Relaxed structures: V2S3Se

Biaxial strain was applied to a sheet of V2S3Se in its plane. Positive strain is tensile. Only the atoms relaxed in the strained cells.

A sheet of V2S3Se, spin-polarized, relaxed in r2SCAN (VASP):
6
Lattice="5.5822 0 0 0 3.2237 0 0 0 16.2001" pbc="T T F"
S 0.929 1.612 6.538
S 3.721 0 6.59
V 1.84 0 8.014
V 4.672 1.612 8.015
S 0.931 1.612 9.488
Se 3.719 0 9.662

A sheet of V2S3Se, +1% biaxial strain in its plane, spin-polarized, relaxed in r2SCAN (VASP):
6
Lattice="5.6377 0 0 0 3.2561 0 0 0 16.2001" pbc="T T F"
S 0.938 1.628 6.545
S 3.758 0 6.598
V 1.857 0 8.014
V 4.719 1.628 8.014
S 0.94 1.628 9.482
Se 3.757 0 9.653

A sheet of V2S3Se, +1% biaxial strain in its plane, spin-polarized, relaxed in PBEsol (VASP):
6
Lattice="5.5228 0 0 0 3.1888 0 0 0 16.2001" pbc="T T F"
S 0.921 1.594 6.546
S 3.68 0 6.6
V 1.819 0 8.011
V 4.623 1.594 8.006
S 0.922 1.594 9.482
Se 3.68 0 9.661

A sheet of V2S3Se, +2% biaxial strain in its plane, spin-polarized, relaxed in r2SCAN (VASP):
6
Lattice="5.6935 0 0 0 3.2883 0 0 0 16.2001" pbc="T T F"
S 3.796 0 6.606
S 0.947 1.644 6.551
V 1.874 0 8.014
V 4.767 1.644 8.014
S 0.948 1.644 9.476
Se 3.795 0 9.645

A sheet of V2S3Se, +2% biaxial strain in its plane, spin-polarized, relaxed in PBEsol (VASP):
6
Lattice="5.5775 0 0 0 3.2204 0 0 0 16.2001" pbc="T T F"
S 3.717 0 6.61
S 0.93 1.61 6.554
V 1.837 0 8.011
V 4.669 1.61 8.005
S 0.93 1.61 9.475
Se 3.717 0 9.652

A sheet of V2S3Se, +4% biaxial strain in its plane, spin-polarized, relaxed in r2SCAN (VASP):
6
Lattice="5.8051 0 0 0 3.3528 0 0 0 16.2001" pbc="T T F"
S 3.871 0 6.622
S 0.965 1.676 6.563
V 1.908 0 8.016
V 4.864 1.676 8.012
S 0.965 1.676 9.464
Se 3.871 0 9.63

A sheet of V2S3Se, +4% biaxial strain in its plane, spin-polarized, relaxed in PBEsol (VASP):
6
Lattice="5.6868 0 0 0 3.2836 0 0 0 16.2001" pbc="T T F"
S 3.789 0 6.629
S 0.948 1.642 6.568
V 1.87 0 8.011
V 4.763 1.642 8.003
S 0.947 1.642 9.461
Se 3.791 0 9.634
